Relaxed structures: ZrGeO4

In ZrGeO4, every Zr atom was replaced by Sn or Hf. Each began in the structure of ZrGeO4, and the atoms and the lattice relaxed within its symmetry.

ZrGeO4 (I41/a), relaxed in revPBE (SIESTA):
{"group": "I4_1/a", "origin": 2, "cell": {"a": 4.95, "c": 10.771}, "sites": [["Ge", "4a", 0, 0.25, 0.125], ["O", "16f", 0.1777, 0.4821, 0.7922], ["Zr", "4b", 0, 0.25, 0.625]]}

SnGeO4 (I41/a), relaxed in revPBE (SIESTA):
{"group": "I4_1/a", "origin": 2, "cell": {"a": 4.931, "c": 11.047}, "sites": [["Ge", "4a", 0, 0.25, 0.125], ["O", "16f", 0.188, 0.488, 0.7921], ["Sn", "4b", 0, 0.25, 0.625]]}

HfGeO4 (I41/a), relaxed in revPBE (SIESTA):
{"group": "I4_1/a", "origin": 2, "cell": {"a": 4.933, "c": 10.693}, "sites": [["Ge", "4b", 0, 0.25, 0.625], ["Hf", "4a", 0, 0.25, 0.125], ["O", "16f", 0.1779, 0.4804, 0.292]]}
